Relaxed structures: Ca3LaPt8

One point defect at a time was put into Ca3LaPt8: Ca vacancy (next to 4 Ca and 12 Pt); Pt vacancy (site 1 of 4). The perfect cell has 36 atoms. Its lattice was held, and the atoms relaxed.

Ca3LaPt8 (P3m1), relaxed in r2SCAN:
{"group": "P3m1", "cell": {"a": 5.439, "c": 8.962}, "sites": [["Ca", "1a", 0, 0, 0.0002], ["Ca", "1a", 0, 0, 0.363], ["Ca", "1c", "2/3", "1/3", 0.4805], ["La", "1c", "2/3", "1/3", 0.855], ["Pt", "1b", "1/3", "2/3", 0.4247], ["Pt", "1b", "1/3", "2/3", 0.926], ["Pt", "3d", 0.1646, 0.3293, 0.6736], ["Pt", "3d", 0.5018, 0.0037, 0.1762]]}

Ca3LaPt8 (P3m1), relaxed in PBEsol:
{"group": "P3m1", "cell": {"a": 5.402, "c": 8.885}, "sites": [["Ca", "1a", 0, 0, 0.0008], ["Ca", "1a", 0, 0, 0.6376], ["Ca", "1b", "1/3", "2/3", 0.5185], ["La", "1b", "1/3", "2/3", 0.1449], ["Pt", "1c", "2/3", "1/3", 0.0741], ["Pt", "1c", "2/3", "1/3", 0.5752], ["Pt", "3d", 0.0036, 0.5018, 0.824], ["Pt", "3d", 0.3294, 0.1647, 0.3259]]}

A neutral Ca vacancy (next to 4 Ca and 12 Pt) in Ca3LaPt8 (P3m1), 36-atom cell, relaxed in r2SCAN:
{"group": "P31m", "cell": {"a": 9.421, "c": 8.962}, "sites": [["Ca", "1a", 0, 0, 0.0607], ["Ca", "2b", "1/3", "2/3", 0.3697], ["Ca", "2b", "1/3", "2/3", 0.9986], ["Ca", "3c", 0, 0.2859, 0.4646], ["La", "3c", 0, 0.327, 0.852], ["Pt", "3c", 0, 0.4965, 0.1759], ["Pt", "3c", 0, 0.6558, 0.4242], ["Pt", "3c", 0, 0.6614, 0.9253], ["Pt", "3c", 0, 0.8351, 0.6785], ["Pt", "6d", 0.1685, 0.6653, 0.6731], ["Pt", "6d", 0.1708, 0.3427, 0.1729]]}

A neutral Ca vacancy (next to 4 Ca and 12 Pt) in Ca3LaPt8 (P3m1), 36-atom cell, relaxed in PBEsol:
{"group": "P31m", "cell": {"a": 9.357, "c": 8.885}, "sites": [["Ca", "1a", 0, 0, 0.0527], ["Ca", "2b", "1/3", "2/3", 0.3684], ["Ca", "2b", "1/3", "2/3", 0.9981], ["Ca", "3c", 0, 0.2911, 0.4673], ["La", "3c", 0, 0.3281, 0.8523], ["Pt", "3c", 0, 0.4968, 0.1755], ["Pt", "3c", 0, 0.6573, 0.4242], ["Pt", "3c", 0, 0.6626, 0.9252], ["Pt", "3c", 0, 0.8351, 0.6784], ["Pt", "6d", 0.1683, 0.6652, 0.6734], ["Pt", "6d", 0.1699, 0.3413, 0.1734]]}

A neutral Pt vacancy (site 1 of 4) in Ca3LaPt8 (P3m1), 36-atom cell, relaxed in r2SCAN:
{"group": "P31m", "cell": {"a": 9.421, "c": 8.962}, "sites": [["Ca", "3c", 0, 0.3336, 0.3614], ["Ca", "3c", 0, 0.3351, 0.999], ["Ca", "3c", 0, 0.6679, 0.4822], ["La", "3c", 0, 0.6668, 0.8568], ["Pt", "1a", 0, 0, 0.924], ["Pt", "2b", "1/3", "2/3", 0.4257], ["Pt", "2b", "1/3", "2/3", 0.9269], ["Pt", "3c", 0, 0.1671, 0.6729], ["Pt", "3c", 0, 0.8331, 0.1716], ["Pt", "6d", 0.1647, 0.497, 0.6731], ["Pt", "6d", 0.165, 0.6678, 0.1787]]}

A neutral Pt vacancy (site 1 of 4) in Ca3LaPt8 (P3m1), 36-atom cell, relaxed in PBEsol:
{"group": "P31m", "cell": {"a": 9.357, "c": 8.885}, "sites": [["Ca", "3c", 0, 0.3333, 0.3607], ["Ca", "3c", 0, 0.335, 0.9977], ["Ca", "3c", 0, 0.6677, 0.4833], ["La", "3c", 0, 0.6667, 0.857], ["Pt", "1a", 0, 0, 0.9242], ["Pt", "2b", "1/3", "2/3", 0.4255], ["Pt", "2b", "1/3", "2/3", 0.9266], ["Pt", "3c", 0, 0.1673, 0.6746], ["Pt", "3c", 0, 0.8328, 0.1711], ["Pt", "6d", 0.1647, 0.4972, 0.6732], ["Pt", "6d", 0.1648, 0.6675, 0.1784]]}
